Relaxed structures: AuPd4

The crystal structure of AuPd4 was changed from I4/mmm to Immm or R-3m. The composition was held, and the atoms and the lattice relaxed within each structure's symmetry.

AuPd4 (I4/mmm), relaxed in r2SCAN:
{"group": "I4/mmm", "cell": {"a": 2.79, "c": 19.821}, "sites": [["Au", "2a", 0, 0, 0], ["Pd", "4e", 0, 0, 0.2014], ["Pd", "4e", 0, 0, 0.3963]]}

AuPd4 (I4/mmm), relaxed in HSE06 (doubtful: it relaxed to a cell whose proportions differ from the given one's by over 8%):
{"group": "I4/mmm", "cell": {"a": 2.869, "c": 18.772}, "sites": [["Au", "2a", 0, 0, 0], ["Pd", "4e", 0, 0, 0.2019], ["Pd", "4e", 0, 0, 0.3956]]}

AuPd4 (Immm), relaxed in r2SCAN:
{"group": "Immm", "cell": {"a": 2.802, "b": 3.927, "c": 14.025}, "sites": [["Au", "2a", 0, 0, 0], ["Pd", "4i", 0, 0, 0.2015], ["Pd", "4i", 0, 0, 0.3974]]}

AuPd4 (R-3m), relaxed in r2SCAN:
{"group": "R-3m", "cell": {"a": 2.795, "c": 34.244}, "sites": [["Au", "3a", 0, 0, 0], ["Pd", "6c", 0, 0, 0.1994], ["Pd", "6c", 0, 0, 0.4019]]}

AuPd4 (R-3m), relaxed in HSE06:
{"group": "R-3m", "cell": {"a": 2.798, "c": 34.184}, "sites": [["Au", "3a", 0, 0, 0], ["Pd", "6c", 0, 0, 0.1994], ["Pd", "6c", 0, 0, 0.4018]]}
